Relaxed structures: ZnS

A uniaxial stress strained ZnS along [11-20]. Positive strain is tensile. The atoms and the rest of the lattice relaxed, so that the only stress is the imposed one.

ZnS (P63mc), -1% uniaxial strain along [11-20], relaxed in PBEsol (VASP):
{"group": "Cmc2_1", "cell": {"a": 3.745, "b": 6.579, "c": 6.224}, "sites": [["S", "4a", 0, 0.3352, 0.1233], ["Zn", "4a", 0, 0.3334, 0.4964]]}

ZnS (P63mc), -2% uniaxial strain along [11-20], relaxed in PBEsol (VASP):
{"group": "Cmc2_1", "cell": {"a": 3.708, "b": 6.606, "c": 6.235}, "sites": [["S", "4a", 0, 0.3369, 0.1238], ["Zn", "4a", 0, 0.3336, 0.4959]]}

ZnS (P63mc), -3% uniaxial strain along [11-20], relaxed in PBEsol (VASP):
{"group": "Cmc2_1", "cell": {"a": 3.67, "b": 6.631, "c": 6.245}, "sites": [["S", "4a", 0, 0.3387, 0.1243], ["Zn", "4a", 0, 0.3338, 0.4954]]}

ZnS (P63mc), -3% uniaxial strain along [11-20], other dimensions held, relaxed in PBEsol (VASP):
{"group": "Cmc2_1", "cell": {"a": 3.67, "b": 6.553, "c": 6.212}, "sites": [["S", "4a", 0, 0.3376, 0.1245], ["Zn", "4a", 0, 0.3334, 0.4952]]}
